Crystal record: Cu3Al2RhO6 (C2/m)

This crystal was modelled from CuRhO2 (R-3m) by replacing 66.7% of the Rh by Al in an ordered pattern.

PBEsol: plane-wave DFT (VASP), gave the structure
HSEsol: hybrid DFT (VASP), at the PBEsol geometry

Computing times, on virtual CPUs of a shared Intel Xeon server
Method | k-points | One run
PBEsol (VASP) | 5×5×4 | 2.7 min on 1 CPU
HSEsol (VASP) | 3×3×3 | 5.8 min on 6 CPUs
One run is the wall time to compute the 12-atom cell from scratch, at fixed geometry with those k-points, plus any analysis of its bands, orbitals and charges, which differs between methods.

The thermal expansion is from quasi-harmonic theory to first order, for the perfect crystal. Against 85 measured crystals, PBEsol's mean coefficient was typically 8% off in insulators and 12% in metals, mostly too low, and one time in ten a quarter off or more. The phonons were computed in supercells, with k-meshes of their own.

{"space_group": "C2/m (No. 12)", "abc_angstrom": [5.042, 8.735, 5.911], "angles": [90, 106.58, 90], "sites": [["O", "8j", 0.1182, 0.3238, 0.3253], ["O", "4i", 0.0884, 0, 0.3251], ["Cu", "4g", 0, 0.3304, 0], ["Cu", "2a", 0, 0, 0], ["Al", "4h", 0, 0.1667, 0.5], ["Rh", "2d", 0, 0.5, 0.5]]}

Property | Method and value
Band gap (eV) | PBEsol gives 1.63, HSEsol gives 3.16
Formation energy (eV/atom) | PBEsol gives −1.680
Volume per atom (Å³) | PBEsol gives 10.40
Mean linear thermal expansion coefficient at 300 K (10⁻⁶/K) | PBEsol gives 5.55

In PBEsol the gap is indirect; the valence edge is mainly Cu d and Rh d.

At 0 K, PBEsol finds no imaginary vibration at the zone centre. Its PBEsol energy of mixing from CuRhO2 and CuAlO2 in the R-3m structure is −11 meV/atom.